Relaxed structures: W2Mo2S7Se

In W2Mo2S7Se, every Mo atom was replaced by Nb, Sn, Hf or Re. Each began in the structure of W2Mo2S7Se, and the atoms and the lattice relaxed within its symmetry.

W2Nb2S7Se (Pm), relaxed in r2SCAN+D3(BJ) (VASP):
{"group": "Pm", "cell": {"a": 5.674, "b": 3.269, "c": 12.298, "beta": 90.11}, "sites": [["Nb", "1a", 0.3273, 0, 0.2477], ["Nb", "1b", 0.1702, 0.5, 0.7553], ["S", "1a", 0.3407, 0, 0.8792], ["S", "1a", 0.6709, 0, 0.1239], ["S", "1a", 0.672, 0, 0.3715], ["S", "1b", 0.1598, 0.5, 0.1212], ["S", "1b", 0.1605, 0.5, 0.3742], ["S", "1b", 0.8286, 0.5, 0.8792], ["S", "1b", 0.8292, 0.5, 0.631], ["Se", "1a", 0.3382, 0, 0.6143], ["W", "1a", 0.6662, 0, 0.7549], ["W", "1b", 0.8364, 0.5, 0.2476]]}

W2Nb2S7Se (Pm), relaxed in PBE+D3(BJ) (VASP):
{"group": "Pm", "cell": {"a": 5.628, "b": 3.245, "c": 12.054, "beta": 90.16}, "sites": [["Nb", "1a", 0.3286, 0, 0.2479], ["Nb", "1b", 0.1692, 0.5, 0.7554], ["S", "1a", 0.3405, 0, 0.8831], ["S", "1a", 0.6706, 0, 0.1201], ["S", "1a", 0.6721, 0, 0.3756], ["S", "1b", 0.1601, 0.5, 0.1177], ["S", "1b", 0.1613, 0.5, 0.3779], ["S", "1b", 0.829, 0.5, 0.883], ["S", "1b", 0.8292, 0.5, 0.6268], ["Se", "1a", 0.3372, 0, 0.61], ["W", "1a", 0.6666, 0, 0.7547], ["W", "1b", 0.8358, 0.5, 0.2478]]}

W2Sn2S7Se (Pm), relaxed in r2SCAN+D3(BJ) (VASP):
{"group": "Pm", "cell": {"a": 6.319, "b": 3.353, "c": 12.001, "beta": 90.2}, "sites": [["S", "1a", 0.3726, 0, 0.12], ["S", "1a", 0.6998, 0, 0.6252], ["S", "1a", 0.7006, 0, 0.8761], ["S", "1b", 0.1309, 0.5, 0.6225], ["S", "1b", 0.1314, 0.5, 0.8809], ["S", "1b", 0.8007, 0.5, 0.1205], ["S", "1b", 0.8034, 0.5, 0.3731], ["Se", "1a", 0.3653, 0, 0.3886], ["Sn", "1a", 0.3356, 0, 0.7524], ["Sn", "1b", 0.1544, 0.5, 0.2417], ["W", "1a", 0.6629, 0, 0.2482], ["W", "1b", 0.8423, 0.5, 0.7508]]}

W2Sn2S7Se (Pm), relaxed in PBE+D3(BJ) (VASP):
{"group": "Pm", "cell": {"a": 6.374, "b": 3.321, "c": 11.725, "beta": 90.1}, "sites": [["S", "1a", 0.3763, 0, 0.8827], ["S", "1a", 0.7014, 0, 0.1207], ["S", "1a", 0.7025, 0, 0.3791], ["S", "1b", 0.1271, 0.5, 0.1157], ["S", "1b", 0.1287, 0.5, 0.3825], ["S", "1b", 0.7988, 0.5, 0.8836], ["S", "1b", 0.8014, 0.5, 0.623], ["Se", "1a", 0.3697, 0, 0.6046], ["Sn", "1a", 0.3399, 0, 0.2481], ["Sn", "1b", 0.1484, 0.5, 0.758], ["W", "1a", 0.6614, 0, 0.752], ["W", "1b", 0.8445, 0.5, 0.2499]]}

W2Hf2S7Se (Pm), relaxed in PBE+D3(BJ) (VASP):
{"group": "Pm", "cell": {"a": 5.849, "b": 3.303, "c": 12.074, "beta": 90.35}, "sites": [["Hf", "1a", 0.3278, 0, 0.2472], ["Hf", "1b", 0.1693, 0.5, 0.7582], ["S", "1a", 0.35, 0, 0.8846], ["S", "1a", 0.6799, 0, 0.1206], ["S", "1a", 0.6831, 0, 0.3748], ["S", "1b", 0.1514, 0.5, 0.1164], ["S", "1b", 0.1542, 0.5, 0.3785], ["S", "1b", 0.8179, 0.5, 0.882], ["S", "1b", 0.8207, 0.5, 0.6272], ["Se", "1a", 0.3423, 0, 0.6096], ["W", "1a", 0.6691, 0, 0.7533], ["W", "1b", 0.8344, 0.5, 0.2476]]}

W2Re2S7Se (Pm), relaxed in r2SCAN+D3(BJ) (VASP):
{"group": "Pm", "cell": {"a": 5.532, "b": 3.167, "c": 12.406, "beta": 90.15}, "sites": [["Re", "1a", 0.35, 0, 0.2489], ["Re", "1b", 0.1467, 0.5, 0.754], ["S", "1a", 0.3371, 0, 0.8717], ["S", "1a", 0.6642, 0, 0.1197], ["S", "1a", 0.6663, 0, 0.3782], ["S", "1b", 0.163, 0.5, 0.1286], ["S", "1b", 0.164, 0.5, 0.3691], ["S", "1b", 0.834, 0.5, 0.624], ["S", "1b", 0.8349, 0.5, 0.8841], ["Se", "1a", 0.3367, 0, 0.6192], ["W", "1a", 0.6897, 0, 0.7539], ["W", "1b", 0.8134, 0.5, 0.2488]]}

W2Re2S7Se (Pm), relaxed in PBE+D3(BJ) (VASP):
{"group": "Pm", "cell": {"a": 5.481, "b": 3.137, "c": 12.179, "beta": 90.13}, "sites": [["Re", "1a", 0.3498, 0, 0.2491], ["Re", "1b", 0.1496, 0.5, 0.7544], ["S", "1a", 0.3372, 0, 0.8764], ["S", "1a", 0.6637, 0, 0.1151], ["S", "1a", 0.6657, 0, 0.3833], ["S", "1b", 0.1622, 0.5, 0.1245], ["S", "1b", 0.163, 0.5, 0.3734], ["S", "1b", 0.8353, 0.5, 0.6199], ["S", "1b", 0.8356, 0.5, 0.888], ["Se", "1a", 0.3375, 0, 0.6132], ["W", "1a", 0.6878, 0, 0.7539], ["W", "1b", 0.8127, 0.5, 0.2489]]}

W2Hf2S7Se (Pm), held on the lattice of W2Mo2S7Se, relaxed in r2SCAN+D3(BJ) (VASP):
{"group": "Pm", "cell": {"a": 5.516, "b": 3.185, "c": 12.465, "beta": 90.03}, "sites": [["Hf", "1a", 0.3152, 0, 0.2472], ["Hf", "1b", 0.1834, 0.5, 0.7579], ["S", "1a", 0.3437, 0, 0.8871], ["S", "1a", 0.6742, 0, 0.1226], ["S", "1a", 0.6754, 0, 0.3716], ["S", "1b", 0.1559, 0.5, 0.3797], ["S", "1b", 0.1563, 0.5, 0.1147], ["S", "1b", 0.8247, 0.5, 0.8797], ["S", "1b", 0.8278, 0.5, 0.631], ["Se", "1a", 0.3421, 0, 0.6074], ["W", "1a", 0.6633, 0, 0.7541], ["W", "1b", 0.8379, 0.5, 0.2469]]}

W2Hf2S7Se (Pm), held on the lattice of W2Mo2S7Se, relaxed in PBE+D3(BJ) (VASP):
{"group": "Pm", "cell": {"a": 5.484, "b": 3.167, "c": 12.203, "beta": 90.04}, "sites": [["Hf", "1a", 0.3175, 0, 0.247], ["Hf", "1b", 0.1811, 0.5, 0.7592], ["S", "1a", 0.3451, 0, 0.8919], ["S", "1a", 0.6743, 0, 0.1179], ["S", "1a", 0.676, 0, 0.3757], ["S", "1b", 0.1545, 0.5, 0.3832], ["S", "1b", 0.1552, 0.5, 0.1107], ["S", "1b", 0.8245, 0.5, 0.8845], ["S", "1b", 0.8286, 0.5, 0.627], ["Se", "1a", 0.3426, 0, 0.6019], ["W", "1a", 0.6656, 0, 0.7544], ["W", "1b", 0.835, 0.5, 0.2465]]}
